Relaxed structures: NaMgVO4

A uniaxial stress strained NaMgVO4 along [001]. Positive strain is tensile. Indices refer to the conventional cell of the ordered crystal (Cmcm). The atoms and the rest of the lattice relaxed, so that the only stress is the imposed one.

NaMgVO4 (Cmcm), -1% uniaxial strain along [001], relaxed in PBEsol (VASP):
{"group": "Cmcm", "cell": {"a": 5.6, "b": 8.836, "c": 6.686}, "sites": [["Mg", "4a", 0, 0, 0], ["Na", "4c", 0, 0.3202, 0.75], ["O", "8f", 0, 0.2263, 0.0528], ["O", "8g", 0.2462, 0.0401, 0.75], ["V", "4c", 0, 0.3439, 0.25]]}

NaMgVO4 (Cmcm), +1% uniaxial strain along [001], relaxed in PBEsol (VASP):
{"group": "Cmcm", "cell": {"a": 5.593, "b": 8.766, "c": 6.821}, "sites": [["Mg", "4a", 0, 0, 0], ["Na", "4c", 0, 0.3156, 0.75], ["O", "8f", 0, 0.227, 0.0546], ["O", "8g", 0.2453, 0.0401, 0.75], ["V", "4c", 0, 0.3441, 0.25]]}

NaMgVO4 (Cmcm), +2% uniaxial strain along [001], relaxed in PBEsol (VASP):
{"group": "Cmcm", "cell": {"a": 5.59, "b": 8.733, "c": 6.889}, "sites": [["Mg", "4a", 0, 0, 0], ["Na", "4c", 0, 0.3136, 0.75], ["O", "8f", 0, 0.2272, 0.0555], ["O", "8g", 0.2448, 0.0401, 0.75], ["V", "4c", 0, 0.344, 0.25]]}

NaMgVO4 (Cmcm), +2% uniaxial strain along [001], other dimensions held, relaxed in PBEsol (VASP):
{"group": "Cmcm", "cell": {"a": 5.596, "b": 8.801, "c": 6.889}, "sites": [["Mg", "4a", 0, 0, 0], ["Na", "4c", 0, 0.3149, 0.75], ["O", "8f", 0, 0.2266, 0.0558], ["O", "8g", 0.2453, 0.0413, 0.75], ["V", "4c", 0, 0.3432, 0.25]]}
